CoCu (Cm)

The starting structure is that of Co (Fm-3m), with 1/2 of the Co replaced by Cu in one ordered arrangement.

Method
Structure relaxed by PBEsol in the program VASP. Relaxed separately: the machine-learned potential SevenNet-l3i5.

Computing times, on virtual CPUs of a shared server
Method | k-points | One run
PBEsol (VASP) | 15×8×15 | 7.1 min on 16 CPUs
SevenNet-l3i5 | n/a | under 1 s on 1 CPU
One run is the wall time to compute the 6-atom cell from scratch, at fixed geometry with those k-points, plus any analysis of its bands, orbitals and charges, which differs between methods.

The density of states is a broadened average over interpolated bands, and can be 20% or more from the value at the Fermi level itself. The spins were started parallel, and another order may lie lower.

Structure
{"space_group": "Cm (No. 8)", "abc_angstrom": [10.891, 2.474, 4.971], "angles": [90, 103.19, 90], "sites": [["Co", "2a", 0.6701, 0, 0.836], ["Co", "2a", 0.6711, 0, 0.3345], ["Co", "2a", 0.3233, 0, 0.161], ["Cu", "2a", 0.0013, 0, 0.0045], ["Cu", "2a", 0.3342, 0, 0.6679], ["Cu", "2a", 0.9999, 0, 0.496]]}

Properties
Property | PBEsol | SevenNet-l3i5
Formation energy (eV/atom) | 0.135 | 0.078
Spin moment per atom (μB) | 0.76 | n/a
Volume per atom (Å³) | 10.87 | 11.45
Bulk modulus (GPa) | n/a | 204
Density of states at E_F (states/eV per atom) | 0.98 | n/a

It has no band gap in PBEsol, and the states at the Fermi level are mainly Co d.

Stability
At 0 K, SevenNet-l3i5 finds no imaginary vibration in a supercell of 48 atoms. In PBEsol it is unstable against its elements.